Relaxed structures: Ge5Sn

Films of Ge5Sn with (100) faces were cut to different thicknesses. Hydrogen caps every broken bond. Indices refer to the conventional cell of the ordered crystal (I-4m2). On the cubic axes of the simpler crystal in which Sn and Ge aren't told apart, (100) is of the type {110}. The in-plane lattice was held at the bulk's, and all atoms relaxed.

The (100) surface of Ge5Sn (I-4m2), 4.1 Å film, hydrogen-capped, relaxed in PBEsol (GPAW):
24
Lattice="4.1192 0 0 0 17.5259 0 0 0 17.8261" pbc="T T F"
H 2.06 7.788 6.433
H 0 11.19 6.594
H 2.06 13.688 6.602
H 0 16.838 6.616
H 2.06 2.091 6.744
H 0 5.263 6.737
Sn 2.06 8.756 7.862
Ge 0 10.305 7.881
Ge 2.06 14.587 7.882
Ge 0 15.936 7.893
Ge 2.06 3.006 8.012
Ge 0 4.353 8.01
Ge 0 11.769 9.814
Ge 2.06 13.116 9.816
Ge 2.06 1.542 9.945
Ge 0 5.824 9.944
Ge 2.06 7.173 9.933
Sn 0 17.519 9.965
H 0 10.854 11.082
H 2.06 14.026 11.089
H 2.06 2.427 11.232
H 0 4.925 11.224
H 2.06 8.075 11.21
H 0 16.551 11.393

The (100) surface of Ge5Sn (I-4m2), 6.2 Å film, hydrogen-capped, relaxed in PBEsol (GPAW):
30
Lattice="4.1192 0 0 0 17.5259 0 0 0 19.8857" pbc="T T F"
H 2.06 7.878 6.4
H 0 16.741 6.555
H 2.06 2.089 6.702
H 0 5.277 6.701
H 0 11.273 6.699
H 2.06 13.588 6.702
Sn 2.06 8.789 7.869
Ge 2.06 14.548 7.94
Ge 0 15.903 7.878
Ge 2.06 3.005 7.971
Ge 0 4.36 7.97
Ge 0 10.343 7.957
Ge 2.06 1.57 9.943
Ge 0 5.801 9.943
Ge 2.06 7.187 9.943
Ge 0 11.758 9.943
Ge 2.06 13.146 9.943
Sn 0 17.514 9.943
Ge 2.06 3.005 11.914
Ge 0 4.36 11.915
Ge 0 10.343 11.929
Ge 2.06 14.548 11.945
Sn 2.06 8.789 12.017
Ge 0 15.903 12.008
H 2.06 2.089 13.184
H 0 5.277 13.185
H 0 11.273 13.187
H 2.06 13.588 13.184
H 0 16.741 13.33
H 2.06 7.878 13.486

The (100) surface of Ge5Sn (I-4m2), 8.2 Å film, hydrogen-capped, relaxed in PBEsol (GPAW):
36
Lattice="4.1192 0 0 0 17.5259 0 0 0 21.9453" pbc="T T F"
H 2.06 7.978 6.35
H 0 16.657 6.528
H 2.06 2.079 6.695
H 0 5.264 6.684
H 0 11.357 6.761
H 2.06 13.511 6.767
Sn 2.06 8.838 7.85
Ge 0 15.856 7.873
Ge 2.06 3 7.963
Ge 0 4.352 7.959
Ge 0 10.39 7.993
Ge 2.06 14.504 7.98
Ge 2.06 1.56 9.935
Ge 0 5.811 9.922
Ge 2.06 7.2 9.897
Sn 0 17.499 9.915
Ge 0 11.754 10.02
Ge 2.06 13.149 10.021
Ge 2.06 2.991 11.925
Ge 0 4.386 11.924
Sn 2.06 8.736 12.031
Ge 0 10.323 12.01
Ge 2.06 14.574 12.023
Ge 0 15.963 12.049
Ge 2.06 1.627 13.953
Ge 0 5.741 13.965
Ge 0 11.763 13.983
Ge 2.06 13.115 13.986
Sn 0 0.075 14.095
Ge 2.06 7.093 14.072
H 2.06 2.594 15.184
H 0 4.748 15.178
H 0 10.842 15.251
H 2.06 14.027 15.261
H 2.06 7.895 15.418
H 0 16.741 15.595
